Relaxed structures: TaRuCoAl

In TaRuCoAl, every Ru atom was replaced by Cu or Ir. Each began in the structure of TaRuCoAl, and the atoms and the lattice relaxed within its symmetry.

TaRuCoAl (P4mm), relaxed in LDA (Quantum ESPRESSO):
{"group": "P4mm", "cell": {"a": 3.042, "c": 5.748}, "sites": [["Al", "1a", 0, 0, 0.4921], ["Co", "1b", 0.5, 0.5, 0.2522], ["Ru", "1b", 0.5, 0.5, 0.7439], ["Ta", "1a", 0, 0, 0.0117]]}

TaIrCoAl (P4mm), relaxed in LDA (Quantum ESPRESSO):
{"group": "P4mm", "cell": {"a": 2.82, "c": 6.639}, "sites": [["Al", "1a", 0, 0, 0.4852], ["Co", "1b", 0.5, 0.5, 0.2727], ["Ir", "1b", 0.5, 0.5, 0.7276], ["Ta", "1a", 0, 0, 0.0144]]}

TaIrCoAl (P4mm), relaxed in PBE (SIESTA):
{"group": "P4mm", "cell": {"a": 2.879, "c": 6.753}, "sites": [["Al", "1a", 0, 0, 0.4869], ["Co", "1b", 0.5, 0.5, 0.2721], ["Ir", "1b", 0.5, 0.5, 0.728], ["Ta", "1a", 0, 0, 0.013]]}
